Relaxed structures: AuLiZn2

One point defect at a time was put into AuLiZn2: Au-on-Li antisite; Au-on-Zn antisite. The perfect cell has 32 atoms. Its lattice was held, and the atoms relaxed.

AuLiZn2 (Fm-3m), relaxed in PBEsol (SIESTA):
{"group": "Fm-3m", "cell": {"a": 6.101}, "sites": [["Au", "4a", 0, 0, 0], ["Li", "4b", 0, 0, 0.5], ["Zn", "8c", 0.25, 0.25, 0.25]]}

A neutral Au-on-Li antisite in AuLiZn2 (Fm-3m), 32-atom cell, relaxed in PBE (Quantum ESPRESSO):
{"group": "Fm-3m", "cell": {"a": 12.435}, "sites": [["Au", "4a", 0, 0, 0], ["Au", "8c", 0.25, 0.25, 0.25], ["Au", "24e", 0, 0, 0.2557], ["Li", "4b", 0, 0, 0.5], ["Li", "24d", 0, 0.25, 0.25], ["Zn", "32f", 0.1251, 0.1251, 0.1251], ["Zn", "32f", 0.1262, 0.1262, 0.3738]]}

A neutral Au-on-Li antisite in AuLiZn2 (Fm-3m), 32-atom cell, relaxed in PBEsol (SIESTA):
{"group": "Fm-3m", "cell": {"a": 12.202}, "sites": [["Au", "4a", 0, 0, 0], ["Au", "8c", 0.25, 0.25, 0.25], ["Au", "24e", 0, 0, 0.2538], ["Li", "4b", 0, 0, 0.5], ["Li", "24d", 0, 0.25, 0.25], ["Zn", "32f", 0.1257, 0.1257, 0.3743], ["Zn", "32f", 0.1258, 0.1258, 0.1258]]}

A neutral Au-on-Zn antisite in AuLiZn2 (Fm-3m), 32-atom cell, relaxed in PBE (Quantum ESPRESSO):
{"group": "F-43m", "cell": {"a": 12.435}, "sites": [["Au", "4c", 0.25, 0.25, 0.25], ["Au", "16e", 0.1203, 0.1203, 0.3797], ["Au", "16e", 0.1255, 0.1255, 0.8745], ["Li", "16e", 0.1252, 0.1252, 0.6252], ["Li", "16e", 0.1257, 0.1257, 0.1257], ["Zn", "4a", 0, 0, 0], ["Zn", "4b", 0, 0, 0.5], ["Zn", "4d", 0.25, 0.25, 0.75], ["Zn", "24f", 0, 0, 0.2479], ["Zn", "24g", 0.0022, 0.25, 0.25]]}

A neutral Au-on-Zn antisite in AuLiZn2 (Fm-3m), 32-atom cell, relaxed in PBEsol (SIESTA):
{"group": "F-43m", "cell": {"a": 12.202}, "sites": [["Au", "4a", 0, 0, 0], ["Au", "16e", 0.1246, 0.1246, 0.6246], ["Au", "16e", 0.1295, 0.1295, 0.1295], ["Li", "16e", 0.1249, 0.1249, 0.3751], ["Li", "16e", 0.125, 0.125, 0.875], ["Zn", "4b", 0, 0, 0.5], ["Zn", "4c", 0.25, 0.25, 0.25], ["Zn", "4d", 0.25, 0.25, 0.75], ["Zn", "24f", 0, 0, 0.2481], ["Zn", "24g", 0.0019, 0.25, 0.75]]}
